Relaxed structures: Al2AsSb

Biaxial strain was applied to Al2AsSb in the (11-20) plane. Positive strain is tensile. Indices refer to the conventional cell of the ordered crystal (R3m). On the cubic axes of the simpler crystal in which As and Sb aren't told apart, (11-20) is of the type {110}. The atoms and the rest of the lattice relaxed, so that the only stress is the imposed one.

Al2AsSb (R3m), -1% biaxial strain in the (11-20) plane, relaxed in PBE (VASP):
{"group": "Cm", "cell": {"a": 7.256, "b": 4.257, "c": 7.263, "beta": 109.45}, "sites": [["Al", "2a", 0.005, 0.5, 0.5164], ["Al", "2a", 0.4936, 0.5, 0.9839], ["As", "2a", 0.3751, 0.5, 0.623], ["Sb", "2a", 0.3764, 0, 0.1267]]}

Al2AsSb (R3m), +1% biaxial strain in the (11-20) plane, relaxed in PBE (VASP):
{"group": "Cm", "cell": {"a": 7.403, "b": 4.207, "c": 7.41, "beta": 109.45}, "sites": [["Al", "2a", 0.0053, 0.5, 0.5149], ["Al", "2a", 0.4953, 0.5, 0.9831], ["As", "2a", 0.3743, 0.5, 0.6248], ["Sb", "2a", 0.375, 0, 0.1272]]}

Al2AsSb (R3m), +2% biaxial strain in the (11-20) plane, relaxed in PBE (VASP):
{"group": "Cm", "cell": {"a": 7.476, "b": 4.186, "c": 7.483, "beta": 109.45}, "sites": [["Al", "2a", 0.0054, 0.5, 0.5142], ["Al", "2a", 0.4961, 0.5, 0.9828], ["As", "2a", 0.3741, 0.5, 0.6256], ["Sb", "2a", 0.3744, 0, 0.1273]]}

Al2AsSb (R3m), +2% biaxial strain in the (11-20) plane, other dimensions held, relaxed in PBE (VASP):
{"group": "Cm", "cell": {"a": 7.476, "b": 4.232, "c": 7.483, "beta": 109.45}, "sites": [["Al", "2a", 0.0052, 0.5, 0.5145], ["Al", "2a", 0.4956, 0.5, 0.9833], ["As", "2a", 0.3745, 0.5, 0.6255], ["Sb", "2a", 0.3747, 0, 0.1268]]}
